Relaxed structures: Li2MgMn3O8

One point defect at a time was put into Li2MgMn3O8: Li vacancy; Li-on-Mn antisite; H interstitial. The perfect cell has 28 atoms. Its lattice was held, and the atoms relaxed.

Li2MgMn3O8 (R-3m), spin-polarized, relaxed in PBE:
{"group": "R-3m", "cell": {"a": 5.769, "c": 14.679}, "sites": [["Li", "6c", 0, 0, 0.1141], ["Mg", "3b", 0, 0, 0.5], ["Mn", "9e", 0, 0.5, 0], ["O", "6c", 0, 0, 0.2636], ["O", "18h", 0.0295, 0.5148, 0.2622]]}

A neutral Li vacancy in Li2MgMn3O8 (R-3m), 28-atom cell, spin-polarized, relaxed in PBE:
27
Lattice="-2.8847 4.9964 0 2.8847 4.9964 0 0 -3.3309 -9.7857" pbc="T T T"
O 0 -1.49 -8.802
O -1.29 0.745 -8.802
O 1.29 0.745 -8.802
O 0 3.331 -8.771
Mg 0 0 -7.326
Li 0 3.331 -6.616
O 0 1.518 -5.919
O -1.57 4.238 -5.919
O 1.57 4.238 -5.919
O 0 6.662 -5.855
Mn -1.438 5.831 -4.88
Mn 1.438 5.831 -4.88
Mn 0 8.323 -4.88
O 0 0 -3.852
O -1.566 2.427 -3.833
O 1.566 2.427 -3.833
O 0 5.14 -3.833
Li 0 3.331 -3.198
Mg 0 6.662 -2.443
Li 0 0 -1.661
O 0 3.331 -1.062
O -1.312 5.904 -1.04
O 1.312 5.904 -1.04
O 0 8.177 -1.04
Mn -1.433 2.504 -0.002
Mn 1.433 2.504 -0.002
Mn 0 4.986 -0.002

A neutral Li-on-Mn antisite in Li2MgMn3O8 (R-3m), 28-atom cell, spin-polarized, relaxed in PBE:
{"group": "C2/m", "cell": {"a": 9.993, "b": 5.769, "c": 10.337, "beta": 108.8}, "sites": [["Li", "2c", 0, 0, 0.5], ["Li", "4i", 0.0612, 0.5, 0.6723], ["Li", "4i", 0.0614, 0, 0.1806], ["Mg", "4i", 0.2486, 0.5, 0.252], ["Mn", "2b", 0, 0.5, 0], ["Mn", "4e", 0.25, 0.25, 0], ["Mn", "4f", 0.25, 0.25, 0.5], ["O", "4i", 0.1321, 0.5, 0.8956], ["O", "4i", 0.1407, 0.5, 0.3926], ["O", "4i", 0.1446, 0, 0.3958], ["O", "4i", 0.1461, 0, 0.8923], ["O", "8j", 0.1258, 0.2718, 0.1059], ["O", "8j", 0.1431, 0.2419, 0.6078]]}

A neutral H interstitial in Li2MgMn3O8 (R-3m), 28-atom cell, spin-polarized, relaxed in PBE:
29
Lattice="-2.8847 4.9964 0 2.8847 4.9964 0 0 -3.3309 -9.7857" pbc="T T T"
H -2.068 1.251 -8.952
O 0.099 -1.53 -8.762
O -1.232 0.769 -8.789
O 1.425 0.765 -8.762
O 0.16 3.296 -8.825
Li 2.227 2.103 -7.668
Mg 0.089 0.006 -7.359
Li 0.025 3.374 -6.51
O 0.095 1.538 -6.004
O 1.65 4.231 -6.004
O -1.504 4.257 -5.966
O 0.062 6.684 -5.94
Mn -1.365 0.846 -4.942
Mn -2.809 3.346 -4.914
Mn -1.368 5.842 -4.914
O 0.069 0.018 -3.908
O -1.482 2.435 -3.887
O 1.648 2.437 -3.87
O 0.085 5.148 -3.887
Li 0.09 3.337 -3.242
Mg 0.089 6.668 -2.512
Li 0.139 -0.023 -1.835
O 1.459 5.877 -1.152
O 0.151 3.301 -1.075
O -1.189 5.882 -1.09
O 0.131 8.168 -1.09
Mn -1.309 2.431 -0.105
Mn 0.175 5.001 -0.105
Mn -1.309 7.475 -0.036
